Relaxed structures: MnCr2TaO8

The outermost plane of O on both faces of a (010) film of MnCr2TaO8 was replaced by S or Se. The film has 36 atoms in its cell. They relaxed, at the in-plane lattice that an earlier step gave it.

A (010) film of MnCr2TaO8, about 10 Å thick (on the ordered crystal's own axes), spin-polarized, not the ground state, relaxed in PBEsol:
36
Lattice="5.8688 0 0 0 6.3648 0 0 0 21.9523" pbc="T T F"
O 1.368 3.182 6.549
O 4.501 3.182 6.549
O 2.934 1.173 7.648
Ta 2.934 3.182 7.582
O 2.934 5.192 7.648
O 0 1.207 7.665
O 0 5.158 7.665
Mn 0 3.182 7.784
Cr 1.434 0 7.871
Cr 4.435 0 7.871
O 1.467 3.182 9.061
O 4.402 3.182 9.061
O 1.441 0 9.689
O 4.428 0 9.689
Mn 0 0 10.976
Ta 2.934 0 10.976
O 0 1.929 10.976
O 2.934 1.957 10.976
Cr 1.432 3.182 10.976
Cr 4.437 3.182 10.976
O 0 4.435 10.976
O 2.934 4.407 10.976
O 1.441 0 12.264
O 4.428 0 12.264
O 1.467 3.182 12.891
O 4.402 3.182 12.891
Cr 1.434 0 14.081
Cr 4.435 0 14.081
Mn 0 3.182 14.168
O 0 1.207 14.287
O 2.934 1.173 14.304
O 0 5.158 14.287
O 2.934 5.192 14.304
Ta 2.934 3.182 14.37
O 1.368 3.182 15.403
O 4.501 3.182 15.403

A (010) film of MnCr2TaO8, about 10 Å thick (on the ordered crystal's own axes), with S for the outermost O, spin-polarized, relaxed in PBEsol (doubtful: the cells may differ in a second way, such as a distortion that only some of them made, so their differences needn't come from the stated change):
36
Lattice="5.8688 0 0 0 6.3648 0 0 0 21.8565" pbc="T T F"
S 1.889 3.182 5.538
S 3.98 3.182 5.538
O 0 1.232 7.458
O 0 5.132 7.458
Mn 0 3.182 7.631
O 2.934 1.207 7.652
O 2.934 5.158 7.652
Cr 1.428 0 7.778
Cr 4.441 0 7.778
Ta 2.934 3.182 7.819
O 1.424 3.182 8.947
O 4.444 3.182 8.947
O 1.436 0 9.624
O 4.433 0 9.624
Mn 0 0 10.928
Ta 2.934 0 10.928
O 0 1.919 10.928
O 2.934 1.96 10.928
Cr 1.425 3.182 10.928
Cr 4.444 3.182 10.928
O 0 4.446 10.928
O 2.934 4.405 10.928
O 1.436 0 12.232
O 4.433 0 12.232
O 1.424 3.182 12.91
O 4.444 3.182 12.91
Ta 2.934 3.182 14.037
Cr 1.428 0 14.078
Cr 4.441 0 14.078
O 2.934 1.207 14.205
Mn 0 3.182 14.225
O 2.934 5.158 14.205
O 0 1.232 14.398
O 0 5.132 14.398
S 1.889 3.182 16.318
S 3.98 3.182 16.318

A (010) film of MnCr2TaO8, about 10 Å thick (on the ordered crystal's own axes), with Se for the outermost O, spin-polarized, relaxed in PBEsol:
36
Lattice="5.8688 0 0 0 6.3648 0 0 0 21.8565" pbc="T T F"
Se 1.344 3.182 5.614
Se 4.524 3.182 5.614
O 0 1.22 7.585
O 2.934 1.202 7.609
Mn 0 3.182 7.63
O 0 5.145 7.585
O 2.934 5.163 7.609
Ta 2.934 3.182 7.745
Cr 1.428 0 7.805
Cr 4.44 0 7.805
O 1.443 3.182 8.943
O 4.426 3.182 8.943
O 1.443 0 9.635
O 4.426 0 9.635
Mn 0 0 10.928
Ta 2.934 0 10.928
O 0 1.922 10.928
O 2.934 1.962 10.928
Cr 1.428 3.182 10.928
Cr 4.441 3.182 10.928
O 0 4.443 10.928
O 2.934 4.403 10.928
O 1.443 0 12.221
O 4.426 0 12.221
O 1.443 3.182 12.914
O 4.426 3.182 12.914
Cr 1.428 0 14.052
Cr 4.44 0 14.052
Ta 2.934 3.182 14.111
O 2.934 1.202 14.247
Mn 0 3.182 14.227
O 2.934 5.163 14.247
O 0 1.22 14.271
O 0 5.145 14.271
Se 1.344 3.182 16.243
Se 4.524 3.182 16.243
